Crystal record: Gd3Pd4Bi8 (Pbam)

The starting structure is that of Ca3Pd4Bi8 (Pbam), with Ca replaced by Gd.

VASP relaxed the atoms and the lattice in PBE+U, with PBE PAW potentials (Pd, Gd, Bi), a 520 eV cutoff, Gaussian smearing of 0.1 eV, U = 6 eV on Gd f and 3×2×6 k-points along the computed cell's own vectors. The spins are collinear and spin–orbit coupling is left out, so no moment has an orbital part. An atom's moment is the part within a sphere round it, so the atoms' moments needn't add up to the cell's. In a test, a search of spin orders like the one below ended with antiparallel spins for three in four known antiferromagnets, and with parallel ones for seven in eight ferromagnets.

Computing times, on virtual CPUs of a shared server
Method | k-points | Work | Runs | Total CPU time
PBE+U (VASP) | 3×2×6 | 1 cell of 30 atoms, relaxed | 7 | 45 h
A total includes any relaxation, mostly from another method's geometry, and further runs for band edges, spin states, other properties or references, whose cells and meshes can differ.

The PBE+U formation energy is against the pure elements, each relaxed by the same method, and has no fitted corrections. In a test on known compounds, such values lay typically 0.05 eV per atom from measured enthalpies, and over 0.18 in one case of ten. It doesn't show whether the crystal is stable against other compounds.

The crystal is orthorhombic (Pbam). Its 30-atom cell in JSON:
{"lattice_angstrom": [[11.052, 0.0, 0.0], [0.0, 17.0593, 0.0], [0.0, 0.0, 4.2222]], "species": ["Pd", "Pd", "Pd", "Pd", "Pd", "Pd", "Pd", "Pd", "Gd", "Gd", "Gd", "Gd", "Gd", "Gd", "Bi", "Bi", "Bi", "Bi", "Bi", "Bi", "Bi", "Bi", "Bi", "Bi", "Bi", "Bi", "Bi", "Bi", "Bi", "Bi"], "fractional": [[0.9517, 0.5801, 0.5], [0.0483, 0.4199, 0.5], [0.4517, 0.9199, 0.5], [0.5483, 0.0801, 0.5], [0.5819, 0.6775, 0.0], [0.4181, 0.3225, 0.0], [0.0819, 0.8225, 0.0], [0.9181, 0.1775, 0.0], [0.0, 0.0, 0.0], [0.5, 0.5, 0.0], [0.8641, 0.6959, 0.0], [0.1359, 0.3041, 0.0], [0.3641, 0.8041, 0.0], [0.6359, 0.1959, 0.0], [0.1155, 0.711, 0.5], [0.8845, 0.289, 0.5], [0.6155, 0.789, 0.5], [0.3845, 0.211, 0.5], [0.3979, 0.6467, 0.5], [0.6021, 0.3533, 0.5], [0.8979, 0.8533, 0.5], [0.1021, 0.1467, 0.5], [0.1304, 0.5387, 0.0], [0.8696, 0.4613, 0.0], [0.6304, 0.9613, 0.0], [0.3696, 0.0387, 0.0], [0.6961, 0.5826, 0.5], [0.3039, 0.4174, 0.5], [0.1961, 0.9174, 0.5], [0.8039, 0.0826, 0.5]]}

Spin moments in μB, in the same order of atoms:
PBE+U: −0.01 −0.01 −0.01 −0.01 −0.01 −0.01 −0.01 −0.01 −6.97 −6.97 6.94 6.94 6.94 6.94 −0.02 −0.02 −0.02 −0.02 0.00 0.00 0.00 0.00 0.00 0.00 0.00 0.00 0.00 0.00 0.00 0.00

Property | Method and value
Net spin moment of the 30-atom cell | PBE+U gives 14.10 μB
Formation energy | PBE+U gives −0.543 eV/atom
Volume | PBE+U gives 26.53 Å³ per atom

In PBE+U the state given has antiparallel spins that don't cancel, and no gap or one of under 0.1 eV. Its spins started with sizes of 7 μB on Gd. The crystal was first relaxed from a start with parallel spins, and two other patterns of signs were then tried at that geometry. The lower lay 5 meV per atom of Gd below the first state, so it was relaxed in its turn and is the one given. The first had parallel spins, with a net moment of 43.30 μB for this cell. So small a difference leaves the true order open. The relaxation kept the symmetry of the atoms and their starting spins. Any distortions of under 0.02 Å were then averaged out.